Relaxed structures: MnO

Films of MnO with (001) faces were cut to different thicknesses. Each has the bulk's composition, and bare surfaces. The in-plane lattice was held at the bulk's, and all atoms relaxed.

MnO (Fm-3m), spin-polarized, not the ground state, relaxed in PBE (VASP):
{"group": "Fm-3m", "cell": {"a": 4.447}, "sites": [["Mn", "4a", 0, 0, 0], ["O", "4b", 0, 0, 0.5]]}

The (001) surface of MnO (Fm-3m), 6.7 Å film, spin-polarized, not the ground state, relaxed in PBE (VASP):
6
Lattice="3.1443 0 0 0 3.1443 0 0 0 17.4458" pbc="T T F"
O 0 0 6.484
Mn 1.572 1.572 6.493
Mn 0 0 8.723
O 1.572 1.572 8.723
O 0 0 10.962
Mn 1.572 1.572 10.953

The (001) surface of MnO (Fm-3m), 8.9 Å film, spin-polarized, not the ground state, relaxed in PBE (VASP):
8
Lattice="3.1443 0 0 0 3.1443 0 0 0 19.6686" pbc="T T F"
O 0 0 6.456
Mn 1.572 1.572 6.472
Mn 0 0 8.694
O 1.572 1.572 8.696
O 0 0 10.973
Mn 1.572 1.572 10.975
Mn 0 0 13.197
O 1.572 1.572 13.213

The (001) surface of MnO (Fm-3m), 11.1 Å film, spin-polarized, not the ground state, relaxed in PBE (VASP):
10
Lattice="3.1443 0 0 0 3.1443 0 0 0 21.8915" pbc="T T F"
O 0 0 6.452
Mn 1.572 1.572 6.461
Mn 0 0 8.683
O 1.572 1.572 8.678
O 0 0 10.946
Mn 1.572 1.572 10.946
Mn 0 0 13.208
O 1.572 1.572 13.214
O 0 0 15.44
Mn 1.572 1.572 15.43

The (001) surface of MnO (Fm-3m), 13.3 Å film, spin-polarized, not the ground state, relaxed in PBE (VASP):
12
Lattice="3.1443 0 0 0 3.1443 0 0 0 24.1144" pbc="T T F"
O 0 0 6.436
Mn 1.572 1.572 6.445
Mn 0 0 8.667
O 1.572 1.572 8.663
O 0 0 10.924
Mn 1.572 1.572 10.933
Mn 0 0 13.181
O 1.572 1.572 13.191
Mn 1.572 1.572 15.447
O 0 0 15.452
Mn 0 0 17.67
O 1.572 1.572 17.679
